Relaxed structures: SnSi3O6

The Si and Sn atoms of SnSi3O6 were arranged in different patterns on the sites that they share. All patterns used one cell of 20 atoms with 8 of these sites, and the atoms and the lattice relaxed.

SnSi3O6 (R3), R3 order with 46% unlike pairs, relaxed in r2SCAN+rVV10 (VASP):
{"group": "R3", "cell": {"a": 4.832, "c": 18.879}, "sites": [["O", "9b", 0.0352, 0.6868, 0.9449], ["O", "9b", 0.0407, 0.3501, 0.0548], ["Si", "3a", 0, 0, 0.1038], ["Si", "3a", 0, 0, 0.3325], ["Si", "3a", 0, 0, 0.8966], ["Sn", "3a", 0, 0, 0.6681]]}

SnSi3O6 (R3), R3 order with 46% unlike pairs, relaxed in rev-vdW-DF2 (VASP):
{"group": "R3", "cell": {"a": 4.886, "c": 19.075}, "sites": [["O", "9b", 0.036, 0.6857, 0.9449], ["O", "9b", 0.0403, 0.3519, 0.0548], ["Si", "3a", 0, 0, 0.1035], ["Si", "3a", 0, 0, 0.3327], ["Si", "3a", 0, 0, 0.8969], ["Sn", "3a", 0, 0, 0.6677]]}

SnSi3O6 (R3), R3 order with 54% unlike pairs, relaxed in r2SCAN+rVV10 (VASP):
{"group": "R3", "cell": {"a": 4.602, "c": 19.438}, "sites": [["O", "9b", 0.0008, 0.3413, 0.0532], ["O", "9b", 0.0389, 0.7049, 0.2865], ["Si", "3a", 0, 0, 0.0972], ["Si", "3a", 0, 0, 0.3339], ["Si", "3a", 0, 0, 0.6676], ["Sn", "3a", 0, 0, 0.8822]]}

SnSi3O6 (R3), R3 order with 54% unlike pairs, relaxed in rev-vdW-DF2 (VASP):
{"group": "R3", "cell": {"a": 4.651, "c": 19.602}, "sites": [["O", "9b", 0.0006, 0.6263, 0.0469], ["O", "9b", 0.0091, 0.334, 0.2801], ["Si", "3a", 0, 0, 0.3325], ["Si", "3a", 0, 0, 0.6661], ["Si", "3a", 0, 0, 0.9028], ["Sn", "3a", 0, 0, 0.1174]]}

SnSi3O6 (R3), R3 order with 50% unlike pairs, relaxed in r2SCAN+rVV10 (VASP):
{"group": "R3", "cell": {"a": 4.721, "c": 38.257}, "sites": [["O", "9b", 0.0015, 0.6615, 0.471], ["O", "9b", 0.0147, 0.6479, 0.3082], ["O", "9b", 0.0147, 0.3779, 0.3633], ["O", "9b", 0.046, 0.334, 0.8544], ["Si", "3a", 0, 0, 0.0564], ["Si", "3a", 0, 0, 0.1629], ["Si", "3a", 0, 0, 0.4476], ["Si", "3a", 0, 0, 0.6693], ["Si", "3a", 0, 0, 0.8298], ["Si", "3a", 0, 0, 0.9517], ["Sn", "3a", 0, 0, 0.3379], ["Sn", "3a", 0, 0, 0.5538]]}

SnSi3O6 (R3), R3 order with 50% unlike pairs, relaxed in rev-vdW-DF2 (VASP):
{"group": "R3", "cell": {"a": 4.771, "c": 38.662}, "sites": [["O", "9b", 0.0006, 0.3814, 0.4789], ["O", "9b", 0.0082, 0.6736, 0.8623], ["O", "9b", 0.0346, 0.685, 0.0252], ["O", "9b", 0.0435, 0.3499, 0.97], ["Si", "3a", 0, 0, 0.0482], ["Si", "3a", 0, 0, 0.1702], ["Si", "3a", 0, 0, 0.3306], ["Si", "3a", 0, 0, 0.5523], ["Si", "3a", 0, 0, 0.837], ["Si", "3a", 0, 0, 0.9437], ["Sn", "3a", 0, 0, 0.4465], ["Sn", "3a", 0, 0, 0.6624]]}

SnSi3O6 (R-3), unstable to distortion according to a learned potential, relaxed in rev-vdW-DF2 (VASP):
{"group": "R-3", "cell": {"a": 4.857, "c": 38.709}, "sites": [["O", "18f", 0.0012, 0.6485, 0.4755], ["O", "18f", 0.008, 0.688, 0.9682], ["Si", "6c", 0, 0, 0.0555], ["Si", "6c", 0, 0, 0.1665], ["Si", "6c", 0, 0, 0.4515], ["Sn", "6c", 0, 0, 0.335]]}
